Relaxed structures: CaPdBi

The outermost plane of Ca on both faces of a (110) film of CaPdBi was replaced by Sr, Y or La. The film has 9 atoms in its cell. They relaxed, at the in-plane lattice that an earlier step gave it.

A (110) film of CaPdBi, about 7 Å thick, relaxed in PBEsol (VASP):
9
Lattice="6.6955 0 0 0 4.7344 0 0 0 17.7341" pbc="T T F"
Ca 3.293 2.367 6.487
Bi 6.584 2.367 6.504
Pd 5.134 0 6.658
Ca 0.058 0 8.867
Bi 3.371 0 8.867
Pd 1.698 2.367 8.867
Pd 5.134 0 11.077
Ca 3.293 2.367 11.247
Bi 6.584 2.367 11.23

A (110) film of CaPdBi, about 7 Å thick, with Sr for the outermost Ca, relaxed in PBEsol (VASP):
9
Lattice="6.6955 0 0 0 4.7344 0 0 0 17.7605" pbc="T T F"
Sr 3.222 2.367 6.263
Bi 6.565 2.367 6.524
Pd 5.17 0 6.669
Ca 0.103 0 8.88
Bi 3.408 0 8.88
Pd 1.728 2.367 8.88
Pd 5.17 0 11.091
Bi 6.565 2.367 11.236
Sr 3.222 2.367 11.497

A (110) film of CaPdBi, about 7 Å thick, with Y for the outermost Ca, relaxed in PBEsol (VASP):
9
Lattice="6.6955 0 0 0 4.7344 0 0 0 17.7605" pbc="T T F"
Bi 0.001 2.367 6.383
Y 3.389 2.367 6.622
Pd 4.991 0 6.675
Bi 3.281 0 8.88
Ca 6.672 0 8.88
Pd 1.739 2.367 8.88
Pd 4.991 0 11.085
Y 3.389 2.367 11.139
Bi 0.001 2.367 11.378

A (110) film of CaPdBi, about 7 Å thick, with La for the outermost Ca, relaxed in PBEsol (VASP):
9
Lattice="6.6955 0 0 0 4.7344 0 0 0 17.7605" pbc="T T F"
La 3.33 2.367 6.433
Bi 6.685 2.367 6.386
Pd 5.02 0 6.668
Ca 0.011 0 8.88
Bi 3.307 0 8.88
Pd 1.761 2.367 8.88
Pd 5.02 0 11.092
La 3.33 2.367 11.327
Bi 6.685 2.367 11.374
